Relaxed structures: Sc6RuCo

One point defect at a time was put into Sc6RuCo: Sc vacancy (4-fold site); Co vacancy. The perfect cell has 32 atoms. Its lattice was held, and the atoms relaxed.

A neutral Sc vacancy (4-fold site) in Sc6RuCo (I4/mmm), 32-atom cell, spin-polarized, relaxed in PBEsol:
31
Lattice="-2.2241 -2.2241 -8.002 0 8.8964 0 8.8964 0 0" pbc="T T T"
Co 2.209 2.232 -7.974
Ru 0.003 4.441 -7.977
Ru 4.443 4.442 -7.963
Co 2.217 6.662 -7.97
Sc 2.221 0.018 -6.508
Sc -0.175 2.096 -6.508
Sc 4.625 2.108 -6.489
Sc 2.213 4.429 -6.467
Sc 6.684 4.448 -6.492
Sc -0.146 6.793 -6.504
Sc 4.591 6.779 -6.506
Sc -0.013 4.441 -4.059
Sc 4.469 4.446 -4.096
Sc 2.223 6.709 -4.063
Sc 4.46 -0.003 -3.994
Sc 2.194 2.191 -4.018
Sc -0.003 0.023 -3.949
Sc 6.668 6.644 -3.917
Sc 6.722 2.266 -3.848
Sc 4.446 2.23 -1.583
Sc 2.239 4.456 -1.557
Sc 0.005 6.674 -1.555
Sc 2.249 -0.012 -1.534
Sc 6.644 -0.016 -1.515
Sc 6.648 4.465 -1.512
Sc 4.441 6.665 -1.482
Sc -0.001 2.221 -1.237
Ru 2.306 2.228 -0.067
Ru 6.591 2.23 -0.051
Co 0.009 4.566 -0.086
Co 0.007 8.782 -0.075

A neutral Co vacancy in Sc6RuCo (I4/mmm), 32-atom cell, spin-polarized, relaxed in PBEsol:
{"group": "C2/m", "cell": {"a": 12.581, "b": 12.581, "c": 8.598, "beta": 111.46}, "sites": [["Co", "2b", 0, 0.5, 0], ["Co", "4e", 0.25, 0.25, 0], ["Ru", "4g", 0, 0.2519, 0], ["Ru", "4i", 0.2476, 0.5, 0.9981], ["Sc", "4i", 0.1252, 0, 0.5116], ["Sc", "4i", 0.1299, 0.5, 0.5075], ["Sc", "8j", 0.0765, 0.3749, 0.8075], ["Sc", "8j", 0.0783, 0.1252, 0.8127], ["Sc", "8j", 0.1244, 0.2476, 0.4974], ["Sc", "8j", 0.1723, 0.3752, 0.1899], ["Sc", "8j", 0.1725, 0.1255, 0.1894]]}
